Relaxed structures: GeTe

Biaxial strain was applied to GeTe in the (10-10) plane. Positive strain is tensile. The atoms and the rest of the lattice relaxed, so that the only stress is the imposed one.

GeTe (R3m), -0.8% biaxial strain in the (10-10) plane, relaxed in PBEsol (GPAW):
{"group": "Cm", "cell": {"a": 7.236, "b": 4.123, "c": 4.228, "beta": 125.22}, "sites": [["Ge", "2a", 0.0007, 0, 0.9985], ["Te", "2a", 0.0203, 0.5, 0.5645]]}

GeTe (R3m), -1.6% biaxial strain in the (10-10) plane, relaxed in PBEsol (GPAW) (doubtful):
{"group": "Cm", "cell": {"a": 7.221, "b": 4.09, "c": 4.265, "beta": 125.02}, "sites": [["Ge", "2a", 0.0189, 0, 0.0235], ["Te", "2a", 0.0021, 0.5, 0.4555]]}

GeTe (R3m), -2.4% biaxial strain in the (10-10) plane, relaxed in PBEsol (GPAW):
{"group": "Cm", "cell": {"a": 7.162, "b": 4.056, "c": 4.267, "beta": 124.31}, "sites": [["Ge", "2a", 0.0222, 0, 0.0254], ["Te", "2a", 0.4988, 0, 0.4536]]}

GeTe (R3m), -2.4% biaxial strain in the (10-10) plane, other dimensions held, relaxed in PBEsol (GPAW):
{"group": "Cm", "cell": {"a": 7.198, "b": 4.056, "c": 4.16, "beta": 125.22}, "sites": [["Ge", "2a", 0.0011, 0, 0.0044], ["Te", "2a", 0.0199, 0.5, 0.5586]]}
